Relaxed structures: Ti2GaC

In Ti2GaC, one Ga atom in 8 was replaced by Mn, Sb or Pt. All runs used one cell of 32 atoms, in which the atoms and the lattice relaxed.

Ti2GaC (P63/mmc), relaxed in r2SCAN+rVV10:
{"group": "P6_3/mmc", "cell": {"a": 3.061, "c": 13.318}, "sites": [["C", "2a", 0, 0, 0], ["Ga", "2c", "1/3", "2/3", 0.25], ["Ti", "4f", "1/3", "2/3", 0.5858]]}

Mn substituting for Ga in Ti2GaC (P63/mmc), 1 in 8, spin-polarized, relaxed in r2SCAN:
{"group": "P-6m2", "cell": {"a": 6.118, "c": 13.49}, "sites": [["C", "2h", "1/3", "2/3", 0.2519], ["C", "6n", 0.3335, 0.1668, 0.2522], ["Ga", "1f", "2/3", "1/3", 0.5], ["Ga", "3j", 0.0023, 0.5012, 0], ["Ga", "3k", 0.1665, 0.3331, 0.5], ["Mn", "1a", 0, 0, 0], ["Ti", "2g", 0, 0, 0.3374], ["Ti", "2i", "2/3", "1/3", 0.1653], ["Ti", "6n", 0.1663, 0.3326, 0.1674], ["Ti", "6n", 0.5004, 0.0008, 0.3367]]}

Mn substituting for Ga in Ti2GaC (P63/mmc), 1 in 8, spin-polarized, relaxed in PBEsol:
{"group": "P-6m2", "cell": {"a": 6.067, "c": 13.36}, "sites": [["C", "2h", "1/3", "2/3", 0.2504], ["C", "6n", 0.3331, 0.1666, 0.251], ["Ga", "1f", "2/3", "1/3", 0.5], ["Ga", "3j", 0.5007, 0.0014, 0], ["Ga", "3k", 0.1665, 0.3331, 0.5], ["Mn", "1a", 0, 0, 0], ["Ti", "2g", 0, 0, 0.3366], ["Ti", "2i", "2/3", "1/3", 0.1642], ["Ti", "6n", 0.1661, 0.3322, 0.1651], ["Ti", "6n", 0.5001, 0.0003, 0.3357]]}

Mn substituting for Ga in Ti2GaC (P63/mmc), 1 in 8, spin-polarized, relaxed in r2SCAN+rVV10:
{"group": "P-6m2", "cell": {"a": 6.104, "c": 13.447}, "sites": [["C", "2h", "1/3", "2/3", 0.2518], ["C", "6n", 0.3335, 0.1668, 0.2521], ["Ga", "1f", "2/3", "1/3", 0.5], ["Ga", "3j", 0.0018, 0.5009, 0], ["Ga", "3k", 0.1666, 0.3332, 0.5], ["Mn", "1a", 0, 0, 0], ["Ti", "2g", 0, 0, 0.3376], ["Ti", "2i", "2/3", "1/3", 0.1648], ["Ti", "6n", 0.1663, 0.3327, 0.1669], ["Ti", "6n", 0.5004, 0.0008, 0.3369]]}

Mn substituting for Ga in Ti2GaC (P63/mmc), 1 in 8, spin-polarized, relaxed in HSE06:
{"group": "P-6m2", "cell": {"a": 6.094, "c": 13.534}, "sites": [["C", "2h", "1/3", "2/3", 0.2523], ["C", "6n", 0.3336, 0.1668, 0.2525], ["Ga", "1f", "2/3", "1/3", 0.5], ["Ga", "3j", 0.0044, 0.5022, 0], ["Ga", "3k", 0.1662, 0.3324, 0.5], ["Mn", "1a", 0, 0, 0], ["Ti", "2g", 0, 0, 0.3365], ["Ti", "2i", "2/3", "1/3", 0.1672], ["Ti", "6n", 0.1666, 0.3331, 0.1691], ["Ti", "6n", 0.5005, 0.001, 0.336]]}

Sb substituting for Ga in Ti2GaC (P63/mmc), 1 in 8, relaxed in r2SCAN:
{"group": "P-6m2", "cell": {"a": 6.164, "c": 13.357}, "sites": [["C", "2h", "1/3", "2/3", 0.2524], ["C", "6n", 0.3333, 0.1666, 0.251], ["Ga", "1f", "2/3", "1/3", 0.5], ["Ga", "3j", 0.5017, 0.0034, 0], ["Ga", "3k", 0.1658, 0.3317, 0.5], ["Sb", "1a", 0, 0, 0], ["Ti", "2g", 0, 0, 0.3358], ["Ti", "2i", "2/3", "1/3", 0.1656], ["Ti", "6n", 0.1688, 0.3376, 0.1664], ["Ti", "6n", 0.5004, 0.0008, 0.3367]]}

Sb substituting for Ga in Ti2GaC (P63/mmc), 1 in 8, relaxed in PBEsol:
{"group": "P-6m2", "cell": {"a": 6.116, "c": 13.291}, "sites": [["C", "2h", "1/3", "2/3", 0.2523], ["C", "6n", 0.3334, 0.1667, 0.251], ["Ga", "1f", "2/3", "1/3", 0.5], ["Ga", "3j", 0.5013, 0.0027, 0], ["Ga", "3k", 0.166, 0.3319, 0.5], ["Sb", "1a", 0, 0, 0], ["Ti", "2g", 0, 0, 0.3357], ["Ti", "2i", "2/3", "1/3", 0.1656], ["Ti", "6n", 0.1686, 0.3372, 0.1664], ["Ti", "6n", 0.5003, 0.0007, 0.3365]]}

Sb substituting for Ga in Ti2GaC (P63/mmc), 1 in 8, relaxed in r2SCAN+rVV10:
{"group": "P-6m2", "cell": {"a": 6.15, "c": 13.32}, "sites": [["C", "2h", "1/3", "2/3", 0.2524], ["C", "6n", 0.3333, 0.1667, 0.251], ["Ga", "1f", "2/3", "1/3", 0.5], ["Ga", "3j", 0.5016, 0.0032, 0], ["Ga", "3k", 0.1659, 0.3317, 0.5], ["Sb", "1a", 0, 0, 0], ["Ti", "2g", 0, 0, 0.3361], ["Ti", "2i", "2/3", "1/3", 0.1653], ["Ti", "6n", 0.1688, 0.3376, 0.1662], ["Ti", "6n", 0.5004, 0.0008, 0.337]]}

Sb substituting for Ga in Ti2GaC (P63/mmc), 1 in 8, relaxed in HSE06:
{"group": "P-6m2", "cell": {"a": 6.132, "c": 13.361}, "sites": [["C", "2h", "1/3", "2/3", 0.252], ["C", "6n", 0.3333, 0.1666, 0.2508], ["Ga", "1f", "2/3", "1/3", 0.5], ["Ga", "3j", 0.5022, 0.0045, 0], ["Ga", "3k", 0.1662, 0.3323, 0.5], ["Sb", "1a", 0, 0, 0], ["Ti", "2g", 0, 0, 0.3349], ["Ti", "2i", "2/3", "1/3", 0.1662], ["Ti", "6n", 0.1687, 0.3374, 0.1668], ["Ti", "6n", 0.5003, 0.0006, 0.3357]]}

Pt substituting for Ga in Ti2GaC (P63/mmc), 1 in 8, relaxed in r2SCAN:
{"group": "P-6m2", "cell": {"a": 6.123, "c": 13.354}, "sites": [["C", "2h", "1/3", "2/3", 0.2488], ["C", "6n", 0.3323, 0.1662, 0.2501], ["Ga", "1f", "2/3", "1/3", 0.5], ["Ga", "3j", 0.5087, 0.0174, 0], ["Ga", "3k", 0.1675, 0.3349, 0.5], ["Pt", "1a", 0, 0, 0], ["Ti", "2g", 0, 0, 0.3364], ["Ti", "2i", "2/3", "1/3", 0.1654], ["Ti", "6n", 0.0006, 0.5003, 0.3355], ["Ti", "6n", 0.1654, 0.3307, 0.1624]]}

Pt substituting for Ga in Ti2GaC (P63/mmc), 1 in 8, relaxed in PBEsol:
{"group": "P-6m2", "cell": {"a": 6.075, "c": 13.294}, "sites": [["C", "2h", "1/3", "2/3", 0.249], ["C", "6n", 0.3324, 0.1662, 0.25], ["Ga", "1f", "2/3", "1/3", 0.5], ["Ga", "3j", 0.5072, 0.0145, 0], ["Ga", "3k", 0.1671, 0.3341, 0.5], ["Pt", "1a", 0, 0, 0], ["Ti", "2g", 0, 0, 0.336], ["Ti", "2i", "2/3", "1/3", 0.1652], ["Ti", "6n", 0.0004, 0.5002, 0.3353], ["Ti", "6n", 0.1657, 0.3313, 0.1627]]}

Pt substituting for Ga in Ti2GaC (P63/mmc), 1 in 8, relaxed in r2SCAN+rVV10:
{"group": "P-6m2", "cell": {"a": 6.108, "c": 13.315}, "sites": [["C", "2h", "1/3", "2/3", 0.2488], ["C", "6n", 0.3323, 0.1662, 0.2502], ["Ga", "1f", "2/3", "1/3", 0.5], ["Ga", "3j", 0.5086, 0.0172, 0], ["Ga", "3k", 0.1676, 0.3351, 0.5], ["Pt", "1a", 0, 0, 0], ["Ti", "2g", 0, 0, 0.3367], ["Ti", "2i", "2/3", "1/3", 0.1651], ["Ti", "6n", 0.0005, 0.5003, 0.3359], ["Ti", "6n", 0.1654, 0.3308, 0.1622]]}

Pt substituting for Ga in Ti2GaC (P63/mmc), 1 in 8, relaxed in HSE06:
{"group": "P-6m2", "cell": {"a": 6.088, "c": 13.394}, "sites": [["C", "2h", "1/3", "2/3", 0.249], ["C", "6n", 0.3326, 0.1663, 0.2504], ["Ga", "1f", "2/3", "1/3", 0.5], ["Ga", "3j", 0.5065, 0.0131, 0], ["Ga", "3k", 0.167, 0.334, 0.5], ["Pt", "1a", 0, 0, 0], ["Ti", "2g", 0, 0, 0.3356], ["Ti", "2i", "2/3", "1/3", 0.1662], ["Ti", "6n", 0.0007, 0.5003, 0.3348], ["Ti", "6n", 0.1648, 0.3296, 0.1635]]}
